Relaxed structures: Ca2GeO4

In Ca2GeO4, a fraction x of the Ca atoms was replaced by Sr. Every composition used one cell of 14 atoms with 4 of these sites, and the atoms and the lattice relaxed.

SrCa3Ge2O8 (Amm2), relaxed in PBEsol (VASP) (doubtful: it relaxed to a cell whose proportions differ from the given one's by over 8%):
{"group": "Amm2", "cell": {"a": 5.325, "b": 5.324, "c": 11.83}, "sites": [["Ca", "2a", 0, 0, 0.3555], ["Ca", "2b", 0.5, 0, 0.145], ["Ca", "2b", 0.5, 0, 0.8559], ["Ge", "2a", 0, 0, 0.0007], ["Ge", "2b", 0.5, 0, 0.4992], ["O", "2a", 0, 0, 0.1614], ["O", "2a", 0, 0, 0.8437], ["O", "2b", 0.5, 0, 0.3376], ["O", "2b", 0.5, 0, 0.6613], ["O", "8f", 0.2532, 0.248, 0.9981], ["Sr", "2a", 0, 0, 0.6473]]}

SrCa3Ge2O8 (Amm2), relaxed in r2SCAN (VASP):
{"group": "Amm2", "cell": {"a": 5.322, "b": 5.323, "c": 11.919}, "sites": [["Ca", "2a", 0, 0, 0.6443], ["Ca", "2b", 0.5, 0, 0.1441], ["Ca", "2b", 0.5, 0, 0.8554], ["Ge", "2a", 0, 0, 0.9994], ["Ge", "2b", 0.5, 0, 0.5009], ["O", "2a", 0, 0, 0.1554], ["O", "2a", 0, 0, 0.8398], ["O", "2b", 0.5, 0, 0.3399], ["O", "2b", 0.5, 0, 0.6614], ["O", "8f", 0.253, 0.2481, 0.0018], ["Sr", "2a", 0, 0, 0.3523]]}

Sr3CaGe2O8 (Amm2), relaxed in PBEsol (VASP) (doubtful: it relaxed to a cell whose proportions differ from the given one's by over 8%):
{"group": "Amm2", "cell": {"a": 5.394, "b": 5.393, "c": 12.151}, "sites": [["Ca", "2b", 0.5, 0, 0.1404], ["Ge", "2a", 0, 0, 0.0009], ["Ge", "2b", 0.5, 0, 0.4998], ["O", "2a", 0, 0, 0.1559], ["O", "2a", 0, 0, 0.8455], ["O", "2b", 0.5, 0, 0.34], ["O", "2b", 0.5, 0, 0.6556], ["O", "8f", 0.2532, 0.2478, 0.0019], ["Sr", "2a", 0, 0, 0.3545], ["Sr", "2a", 0, 0, 0.6457], ["Sr", "2b", 0.5, 0, 0.854]]}

Sr3CaGe2O8 (Amm2), relaxed in r2SCAN (VASP):
{"group": "Amm2", "cell": {"a": 5.396, "b": 5.395, "c": 12.238}, "sites": [["Ca", "2b", 0.5, 0, 0.14], ["Ge", "2a", 0, 0, 0.0009], ["Ge", "2b", 0.5, 0, 0.4999], ["O", "2a", 0, 0, 0.1548], ["O", "2a", 0, 0, 0.8467], ["O", "2b", 0.5, 0, 0.3414], ["O", "2b", 0.5, 0, 0.6547], ["O", "8f", 0.253, 0.248, 0.0019], ["Sr", "2a", 0, 0, 0.3544], ["Sr", "2a", 0, 0, 0.6459], ["Sr", "2b", 0.5, 0, 0.8539]]}
